In2Ga3As4Sb (Imm2)

The starting structure is that of GaAs (F-43m), with 2/5 of the Ga replaced by In and 1/5 of the As replaced by Sb in one ordered arrangement.

VASP relaxed the cell in HSE06, with PBE PAW potentials (Ga_d, As, In_d, Sb_GW), a 450 eV cutoff, Gaussian smearing of 0.02 eV, 25% exact exchange screened at 0.2 1/Å, and energies, forces and stresses corrected to twice the k-points along each axis by r2SCAN's change. A copy was also relaxed with r2SCAN (VASP) and the machine-learned potential PET-OMat-S+D3(BJ).

Computing times, on virtual CPUs of a shared Intel Xeon server
Method | k-points | One run
HSE06 (VASP) | 3×3×3 | 7.6 min on 12 CPUs
r2SCAN (VASP) | 6×6×6 | 2.9 min on 4 CPUs
mBJ (VASP) | 6×6×6 | 5.5 min on 2 CPUs
mTASK (VASP) | 6×6×6 | 26 min on 2 CPUs
B1WC (VASP) | 3×3×3 | 2.2 min on 16 CPUs
PET-OMat-S+D3(BJ) | n/a | under 1 s on 1 CPU
One run is the wall time to compute the 10-atom cell from scratch, at fixed geometry with those k-points, plus any analysis of its bands, orbitals and charges, which differs between methods. Semilocal runs correct the energies, forces and stresses of HSE06 (VASP) for a coarse k-mesh, and a single run's time leaves them out.

Spin-orbit coupling is left out of the properties listed below, though the crystal holds Sb. The HSE06 k-mesh is coarse, which can put its gap about 0.1 eV off.

data_In2Ga3As4Sb
_symmetry_space_group_name_H-M 'Imm2'
_symmetry_Int_Tables_number 44
_cell_length_a 4.194
_cell_length_b 21.004
_cell_length_c 5.945
_cell_angle_alpha 90
_cell_angle_beta 90
_cell_angle_gamma 90
loop_
_atom_site_label
_atom_site_fract_x
_atom_site_fract_y
_atom_site_fract_z
Ga1 0 0.1008 0.9952
Ga2 0 0.5 0.0306
As1 0 0.1973 0.2269
As2 0 0.4029 0.2649
In1 0 0.3038 0.9906
Sb1 0 0 0.2643

Method | Band gap (eV) | Formation energy (eV/atom) | Volume per atom (Å³) | Bulk modulus (GPa)
HSE06 | 0.65 | −0.371 | 26.19 | n/a
r2SCAN | 0.26 | −0.370 | 26.18 | n/a
PET-OMat-S+D3(BJ) | n/a | −0.189 | 26.27 | 58

In HSE06 the valence edge is mainly Sb p and As p; the conduction edge is mainly As s, Ga s and In s. Local-orbital PBEsol in the program GPAW disagrees on the band gap, giving 0.00 eV. WC in the program GPAW disagrees on the band gap, giving 0.00 eV. The tight-binding model GFN1-xTB has no result, as it failed a test of convergence.

At 0 K, PET-OMat-S+D3(BJ) finds no imaginary vibration in a supercell of 80 atoms.